Relaxed structures: In2Ga8As5Sb5

One point defect at a time was put into In2Ga8As5Sb5: As vacancy (site 2 of 5); As vacancy (site 5 of 5). The perfect cell has 40 atoms. Its lattice was held, and the atoms relaxed.

A neutral As vacancy (site 2 of 5) in In2Ga8As5Sb5 (P1), 40-atom cell, relaxed in PBEsol:
39
Lattice="-0.0014 8.4637 0 -0.5201 -4.2317 7.301 17.2893 -2.1188 0.002" pbc="T T T"
Ga 17.192 -2.105 0.053
Sb 14.418 2.175 0.113
Ga 17.071 2.163 0.135
Ga 10.16 -0.485 0.538
As 7.743 -0.068 0.463
As 7.905 4.194 0.498
Ga 10.452 3.995 0.995
Sb 0.647 2.145 1.365
In 3.573 6.346 1.424
Sb 0.726 6.38 1.371
In 3.457 2.124 1.462
As 11.053 -2.162 2.067
Ga 13.532 -2.049 2.343
Ga 13.13 2.195 2.567
As 4.335 0.021 2.728
As 4.365 4.218 2.715
Ga 6.819 4.167 2.719
Ga 6.804 -0.01 2.78
As 14.225 0.053 3.546
As 14.237 4.302 3.561
Ga 16.738 -4.204 3.691
Ga 16.713 0.042 3.699
Ga 10.642 2.174 3.713
Sb 7.854 2.091 3.988
Sb 7.503 -2.16 4.112
Ga 10.105 -1.968 4.353
Sb 0.405 4.263 4.942
Sb 0.3 0.043 5.003
In 3.195 -0.004 5.104
In 3.268 4.232 5.095
Sb 10.808 -4.25 5.517
Sb 10.71 0.213 5.68
Ga 13.305 -0.033 5.839
Ga 13.399 -4.144 5.898
As 4.166 2.097 6.334
As 4.087 -2.111 6.411
Ga 6.69 2.014 6.489
Ga 6.573 -2.103 6.601
Sb 14.071 2.121 7.191

A neutral As vacancy (site 5 of 5) in In2Ga8As5Sb5 (P1), 40-atom cell, relaxed in PBEsol:
39
Lattice="-0.0014 8.4637 0 -0.5201 -4.2317 7.301 17.2893 -2.1188 0.002" pbc="T T T"
Ga 17.265 2.149 0.006
As 7.737 0.06 0.684
As 7.725 4.247 0.683
In 4.051 6.336 0.791
Ga 10.248 0.024 0.873
Ga 10.227 4.262 0.879
Sb 1.034 6.359 1.168
Sb 0.72 2.1 1.253
In 3.524 2.256 1.548
As 11.029 -2.095 2.039
As 10.944 2.151 2.093
Ga 13.529 -2.108 2.248
Ga 13.468 2.137 2.268
As 4.302 -0.044 2.556
As 4.215 4.445 2.769
Ga 6.629 4.198 2.913
Ga 6.709 0.058 2.952
As 14.278 0.019 3.421
As 14.349 4.234 3.38
Ga 16.903 4.181 3.474
Ga 16.777 0.054 3.581
Sb 7.458 -2.121 4.238
Ga 10.065 -2.104 4.32
Ga 9.97 2.147 4.397
Sb 7.304 2.15 4.427
Sb 0.334 -0.008 4.827
Sb 0.535 4.238 4.827
In 3.136 -0.369 4.851
In 3.45 3.829 5.301
Sb 10.825 -4.206 5.713
Ga 13.479 -4.226 5.721
Sb 10.764 0.016 5.715
Ga 13.394 0.021 5.738
As 4.068 -2.191 6.449
Ga 6.526 -2.069 6.738
Ga 6.266 2.157 6.945
Sb 14.112 -2.087 7.14
Sb 14.156 2.115 7.128
Ga -0.513 4.188 7.22
